Relaxed structures: NiAu

In NiAu, the spins of the Ni atoms were started parallel, alternating in sign from one plane of Ni to the next, or absent. The atoms, the lattice and the sizes of the moments relaxed in each state.

NiAu (P4/mmm), spins ferromagnetic, relaxed in PBE (VASP) (doubtful):
{"group": "P4/mmm", "cell": {"a": 2.931, "c": 3.343}, "sites": [["Au", "1d", 0.5, 0.5, 0.5], ["Ni", "1a", 0, 0, 0]]}

NiAu (P4/mmm), spins alternating (001) planes, relaxed in PBE (VASP) (doubtful):
{"group": "P4/mmm", "cell": {"a": 3.062, "c": 3.059}, "sites": [["Au", "1d", 0.5, 0.5, 0.5], ["Ni", "1a", 0, 0, 0]]}

NiAu (P4/mmm), spins alternating (100) planes, relaxed in PBE (VASP):
{"group": "P4/mmm", "cell": {"a": 3.062, "c": 3.058}, "sites": [["Au", "1d", 0.5, 0.5, 0.5], ["Ni", "1a", 0, 0, 0]]}

NiAu (P4/mmm), spins alternating (110) planes, relaxed in PBE (VASP):
{"group": "P4/mmm", "cell": {"a": 3.065, "c": 3.051}, "sites": [["Au", "1d", 0.5, 0.5, 0.5], ["Ni", "1a", 0, 0, 0]]}

NiAu (P4/mmm), no spin, relaxed in PBE (VASP):
{"group": "P4/mmm", "cell": {"a": 3.062, "c": 3.059}, "sites": [["Au", "1d", 0.5, 0.5, 0.5], ["Ni", "1a", 0, 0, 0]]}
